SrPbCa2Zn2S6 (Amm2)

This crystal was derived from BaCaZnS3 (Cmcm) by replacing Ba by Pb, then replacing 50% of the Pb by Sr in an ordered pattern.

Method
r2SCAN: meta-GGA DFT (VASP), gave the structure
HSE06: hybrid DFT (VASP), at the r2SCAN geometry
PBEsol: plane-wave DFT (GPAW), relaxed for itself

Computing times, on virtual CPUs of a shared Intel Xeon server
Method | k-points | One run
r2SCAN (VASP) | 7×7×2 | not given
PBEsol (GPAW) | 7×7×2 | 2.9 min on 8 CPUs
GLLB-SC (GPAW) | 7×7×2 | 1.7 min on 8 CPUs
TASK (VASP) | 7×7×2 | not given
B3PW91 (VASP) | 4×4×1 | not given
HSE06 (VASP) | 4×4×1 | not given
One run is the wall time to compute the 12-atom cell from scratch, at fixed geometry with those k-points, plus any analysis of its bands, orbitals and charges, which differs between methods.

A machine-learned potential finds that this structure, once disturbed, distorts and gains at least 7 meV per atom. Spin-orbit coupling is left out of the properties listed below, though the crystal holds Pb. The formation energy's elemental references include the S8 molecule. Optical values are for the mean permittivity over polarisations, from direct transitions, broadened by 0.1 eV or more, and lack excitons, local fields and phonons. They have a k-mesh of their own (10×10×4), which can leave them a few per cent off. For HSE06 they come from the transitions of r2SCAN, all moved by the difference between the direct gaps, which can jump by a few tenths of an eV where that gap changes its k-point or its bands. The onset of absorption is not the band gap. In tests on known crystals, it was typically 23% too low in PBEsol and 8% too low in r2SCAN, but 9% too high with the hybrid HSE06. In tests on transparent crystals, the index at 589 nm was typically 11% too high in PBEsol and 6% too high in r2SCAN, and 3 or 4% off with the hybrid HSE06.

Structure
Orthorhombic, Amm2 (No. 38), with a = 10.753 Å, b = 3.958 Å, c = 13.193 Å
S 2b (1/2, 0, 0.9220), 2a (0, 0, 0.0751), 4c (0.1680, 0, 0.3623), 4c (0.3310, 0, 0.6348)
Ca 4c (0.2492, 0, 0.0011)
Zn 2b (1/2, 0, 0.5277), 2a (0, 0, 0.4737)
Sr 2b (1/2, 0, 0.2454)
Pb 2a (0, 0, 0.7598)

Properties
Property | r2SCAN | HSE06 | PBEsol
Band gap (eV) | 2.74 | 3.22 | 2.24
Formation energy (eV/atom) | −1.590 | n/a | −1.399
Volume per atom (Å³) | 23.40 | n/a | 22.50
Onset of strong absorption (10 per μm), in eV | 3.57 | 4.06 | 3.07
Reflectance at 589 nm (%) | 20.0 | 18.0 | 24.7
Refractive index at 589 nm | 2.62 | 2.47 | 2.98

In r2SCAN the gap is indirect; the valence edge is mainly S p.

Stability
At 0 K, the machine-learned potential SevenNet-0 finds a vibration that is very soft or unstable.